Relaxed structures: Al2PAs

A uniaxial stress strained Al2PAs along [0001]. Positive strain is tensile. Indices refer to the conventional cell of the ordered crystal (R3m). On the cubic axes of the simpler crystal in which P and As aren't told apart, [0001] is of the type <111>. The atoms and the rest of the lattice relaxed, so that the only stress is the imposed one.

Al2PAs (R3m), -3% uniaxial strain along [0001], relaxed in PBEsol (VASP):
{"group": "R3m", "cell": {"a": 3.968, "c": 18.736}, "sites": [["Al", "3a", 0, 0, 0.5036], ["Al", "3a", 0, 0, 0.9984], ["As", "3a", 0, 0, 0.3744], ["P", "3a", 0, 0, 0.8736]]}

Al2PAs (R3m), -1.5% uniaxial strain along [0001], relaxed in PBEsol (VASP):
{"group": "R3m", "cell": {"a": 3.955, "c": 19.026}, "sites": [["Al", "3a", 0, 0, 0.503], ["Al", "3a", 0, 0, 0.9979], ["As", "3a", 0, 0, 0.3749], ["P", "3a", 0, 0, 0.8742]]}

Al2PAs (R3m), +1.5% uniaxial strain along [0001], relaxed in PBEsol (VASP):
{"group": "R3m", "cell": {"a": 3.929, "c": 19.606}, "sites": [["Al", "3a", 0, 0, 0.5021], ["Al", "3a", 0, 0, 0.997], ["As", "3a", 0, 0, 0.3758], ["P", "3a", 0, 0, 0.8752]]}

Al2PAs (R3m), +3% uniaxial strain along [0001], relaxed in PBEsol (VASP):
{"group": "R3m", "cell": {"a": 3.918, "c": 19.895}, "sites": [["Al", "3a", 0, 0, 0.0033], ["Al", "3a", 0, 0, 0.4983], ["As", "3a", 0, 0, 0.6239], ["P", "3a", 0, 0, 0.1244]]}

Al2PAs (R3m), +3% uniaxial strain along [0001], other dimensions held, relaxed in PBEsol (VASP):
{"group": "R3m", "cell": {"a": 3.941, "c": 19.895}, "sites": [["Al", "3a", 0, 0, 0.5018], ["Al", "3a", 0, 0, 0.9968], ["As", "3a", 0, 0, 0.3759], ["P", "3a", 0, 0, 0.8754]]}
